Triclinic Hg4S2SeTe from first principles

Hg4S2SeTe was modelled from Hg4S2SeTe (Cm; itself made from Zn2SSe by substitution) by rearranging the S and Te atoms into a pattern of space group P1.

The geometry is from PBEsol (VASP, 450 eV cutoff). Values from the machine-learned potential PET-OMat-S follow a separate relaxation.

Computing times, on virtual CPUs of a shared server
Method | k-points | One run
PBEsol (VASP) | 4×4×3 | 3.2 min on 6 CPUs
HSEsol (VASP) | 2×2×2 | 6.3 min on 12 CPUs
PET-OMat-S | n/a | under 1 s on 1 CPU
One run is the wall time to compute the 16-atom cell from scratch, at fixed geometry with those k-points, plus any analysis of its bands, orbitals and charges, which differs between methods.

The formation energy's elemental references include the S8 molecule.

Property | PBEsol | PET-OMat-S
Formation energy (eV/atom) | −0.156 | −0.136
Volume per atom (Å³) | 28.50 | 30.28
Bulk modulus (GPa) | n/a | 42

It has no band gap in PBEsol.

At 0 K, PET-OMat-S finds no imaginary vibration at the zone centre.

The crystal is triclinic (P1). Its primitive cell in extended XYZ format, in Å:
16
Lattice="7.1721 2.1602 0.0015 0.0004 8.6396 0.006 -1.3027 4.3248 7.3634" pbc="T T T"
S 2.602 8.662 0.483
S 2.651 4.304 0.456
S 1.954 6.527 4.158
S 5.87 10.755 2.245
Te 1.932 10.797 4.133
Te 5.819 6.507 2.286
Se 5.276 8.614 6
Se 5.172 12.98 6.044
Hg 0.101 8.639 0.068
Hg -1.153 8.626 7.312
Hg 3.084 6.486 1.809
Hg 3.345 2.157 1.731
Hg -0.56 6.606 3.705
Hg 6.341 12.801 3.677
Hg 2.653 8.561 5.6
Hg 2.523 4.453 5.581